Crystal record: Pd2Co6GeSi7 (Pm)

Pd2Co6GeSi7 was built from Pd2Ni6GeSi7 (Pm; itself made from NiSi by substitution) by replacing Ni by Co.

We optimised the atoms and lattice with plane-wave PBEsol in VASP, keeping the symmetry. For comparison we relaxed it with the machine-learned potential PET-OMat-S and r2SCAN (VASP).

Computing times, on virtual CPUs of a shared Intel Xeon server
Method | k-points | One run
PBEsol (VASP) | 4×9×4 | 2.8 min on 4 CPUs
r2SCAN (VASP) | 4×9×4 | 3.8 min on 16 CPUs
PET-OMat-S | n/a | under 1 s on 1 CPU
One run is the wall time to compute the 16-atom cell from scratch, at fixed geometry with those k-points, plus any analysis of its bands, orbitals and charges, which differs between methods.

The properties listed below are for a state with no moment on Co. The density of states is a broadened average over interpolated bands, and can be 20% or more from the value at the Fermi level itself.

The crystal is monoclinic (Pm). Its primitive cell in POSCAR format:
Pd2Co6GeSi7
1.0
0 -0.8437 -7.952
-3.136 0 0
0 7.9202 0.1629
Si Co Ge Pd
7 6 1 2
Direct
0.12 0.5 0.7
0.863 0 0.3044
0.6921 0.5 0.6099
0.3237 0 0.3764
0.618 0.5 0.2013
0.3636 0 0.8018
0.1949 0.5 0.1149
0.9008 0 0.6004
0.6035 0 0.4033
0.4009 0.5 0.5947
0.3999 0 0.1044
0.1093 0 0.9036
0.9019 0.5 0.1021
0.8243 0 0.8788
0.0959 0.5 0.4016
0.5882 0.5 0.9021

Method | Formation energy (eV/atom) | Volume per atom (Å³) | Bulk modulus (GPa) | Density of states within 0.4 eV of E_F (states/eV per atom)
PBEsol | −0.579 | 12.32 | n/a | 0.43
PET-OMat-S | −0.470 | 12.76 | 172 | n/a
r2SCAN | n/a | 12.44 | n/a | 0.35

It has no band gap in PBEsol, and the states at the Fermi level are mainly Co d.

At 0 K, PET-OMat-S finds no imaginary vibration in a supercell of 64 atoms.